Relaxed structures: GeSi4

In GeSi4, one Ge atom in 6 was replaced by In or Bi. All runs used one cell of 30 atoms, in which the atoms and the lattice relaxed.

GeSi4 (Imma), relaxed in PBE (VASP):
{"group": "Imma", "cell": {"a": 3.902, "b": 3.902, "c": 27.591}, "sites": [["Ge", "4e", 0, 0.25, 0.1742], ["Si", "4e", 0, 0.25, 0.3771], ["Si", "4e", 0, 0.25, 0.5739], ["Si", "4e", 0, 0.25, 0.7744], ["Si", "4e", 0, 0.25, 0.9754]]}

In substituting for Ge in GeSi4 (Imma), 1 in 6, relaxed in PBE (VASP):
30
Lattice="3.9154 3.9179 0 3.8953 -7.8157 0 1.9577 1.959 -13.9631" pbc="T T T"
Si 5.951 -0.958 -13.381
Si 5.778 2.933 -13.381
Si 5.855 -4.879 -13.281
In 3.907 -0.971 -11.847
Ge 7.819 -0.968 -11.844
Ge 3.91 2.944 -11.844
Si 7.812 -2.92 -10.411
Si 3.893 -3.014 -10.312
Si 3.921 1.072 -10.312
Si 5.867 -2.948 -9.015
Si 1.947 1.006 -9.015
Si 5.865 0.988 -8.976
Si 5.855 -4.879 -7.623
Si 5.848 -0.983 -7.643
Si 5.882 2.959 -7.643
Si 3.891 -4.875 -6.279
Si 3.907 -0.971 -6.28
Si 3.923 2.933 -6.279
Si 3.895 -2.917 -4.92
Si 7.812 -2.92 -4.922
Si 3.919 0.975 -4.92
Si 5.852 -2.912 -3.569
Si 1.962 0.97 -3.569
Si 5.865 0.988 -3.568
Ge 5.855 -4.879 -2.168
Ge 1.935 -0.989 -2.143
Ge 5.879 -0.953 -2.143
Si 3.928 -4.891 -0.706
Si 3.907 -0.971 -0.746
Si 3.886 2.949 -0.706

Bi substituting for Ge in GeSi4 (Imma), 1 in 6, relaxed in PBE (VASP):
30
Lattice="3.9243 3.9258 0 3.9253 -7.8527 0 1.9621 1.9629 -13.9003" pbc="T T T"
Si 6.068 -0.983 -13.376
Si 5.705 2.945 -13.376
Si 5.887 -4.908 -13.237
Bi 3.925 -0.982 -11.788
Ge 7.88 -1.013 -11.791
Ge 3.894 2.975 -11.791
Si 7.85 -2.945 -10.345
Si 3.927 -3.13 -10.203
Si 3.923 1.166 -10.203
Si 5.919 -2.963 -8.949
Si 1.93 0.999 -8.949
Si 5.887 0.981 -8.909
Si 5.887 -4.908 -7.584
Si 5.878 -0.997 -7.597
Si 5.896 2.959 -7.597
Si 3.919 -4.902 -6.243
Si 3.925 -0.982 -6.244
Si 3.93 2.938 -6.243
Si 3.919 -2.938 -4.901
Si 7.85 -2.945 -4.901
Si 3.931 0.974 -4.901
Si 5.882 -2.938 -3.566
Si 1.968 0.974 -3.566
Si 5.887 0.981 -3.566
Ge 5.887 -4.908 -2.163
Ge 1.945 -0.992 -2.148
Ge 5.904 -0.971 -2.148
Si 3.925 -0.982 -0.766
Si 3.944 -4.939 -0.727
Si 3.906 2.975 -0.727
